Ho5Co18Ni3B4 (P6/mmm)

The starting structure is that of Nd5Co21B4 (P6/mmm), with Nd replaced by Ho, and the Co on one of its sites replaced by Ni.

Method
VASP relaxed the atoms and the lattice in PBE, with PBE PAW potentials (B, Co, Ni_pv, Ho_3), a 520 eV cutoff, Gaussian smearing of 0.1 eV and 6×6×2 k-points along the computed cell's own vectors. The spins are collinear and spin–orbit coupling is left out, so no moment has an orbital part. An atom's moment is the part within a sphere round it, so the atoms' moments needn't add up to the cell's. In a test, such moments on V to Ni lay typically 0.2 to 0.4 μB from measured ordered moments.

Computing times, on virtual CPUs of a shared Intel Xeon server
Method | k-points | Work | Runs | Total CPU time
PBE (VASP) | 6×6×2 | 1 cell of 30 atoms, relaxed | 2 | 4.1 h
A total includes any relaxation, mostly from another method's geometry, and further runs for band edges, spin states, other properties or references, whose cells and meshes can differ.

The 4f electrons of Ho are frozen in the core, as in Ho³⁺, so no computed moment includes theirs. By Hund's rules the free ion has 10 μB, from spin and orbit together, and a crystal's field can lower that. The PBE formation energy is against the pure elements, each relaxed by the same method, and has no fitted corrections. In a test on known compounds, such values lay typically 0.05 eV per atom from measured enthalpies, and over 0.18 in one case of ten. It doesn't show whether the crystal is stable against other compounds.

Structure
The crystal is hexagonal (P6/mmm). Its 30-atom cell in POSCAR format:
Ho5Co18Ni3B4
1.0
4.9648 0 0
-2.4824 4.2996 0
0 0 17.6056
B Co Ni Ho
4 18 3 5
Direct
0.3333 0.6667 0.3061
0.6667 0.3333 0.3061
0.6667 0.3333 0.6939
0.3333 0.6667 0.6939
0.3333 0.6667 0.5
0.6667 0.3333 0.5
0.3333 0.6667 0.113
0.6667 0.3333 0.113
0.6667 0.3333 0.887
0.3333 0.6667 0.887
0 0.5 0.223
0.5 0 0.223
0.5 0.5 0.223
0 0.5 0.777
0.5 0 0.777
0.5 0.5 0.777
0 0.5 0.3883
0.5 0 0.3883
0.5 0.5 0.3883
0 0.5 0.6117
0.5 0 0.6117
0.5 0.5 0.6117
0 0.5 0
0.5 0 0
0.5 0.5 0
0 0 0.5
0 0 0.1071
0 0 0.8929
0 0 0.3048
0 0 0.6952

Spin moments in μB, without the 4f electrons of Ho, in the same order of atoms:
PBE: −0.04 −0.04 −0.04 −0.04 1.61 1.61 1.56 1.56 1.56 1.56 0.87 0.87 0.87 0.87 0.87 0.87 0.77 0.77 0.77 0.77 0.77 0.77 0.50 0.50 0.50 −0.22 −0.20 −0.20 −0.23 −0.23

Results
Net spin moment of the 30-atom cell, without the 4f electrons of Ho: PBE gives 19.18 μB
Formation energy: PBE gives −0.289 eV/atom
Volume: PBE gives 12.53 Å³ per atom

In PBE the state given has parallel spins, and no gap or one of under 0.1 eV. Its spins started with sizes of 2.5 μB on Co and 1.5 μB on Ni. The crystal was relaxed from a start with parallel spins. No other order was tried, so the true one is left open. The relaxation kept the symmetry of the atoms and their starting spins. Any distortions of under 0.02 Å were then averaged out.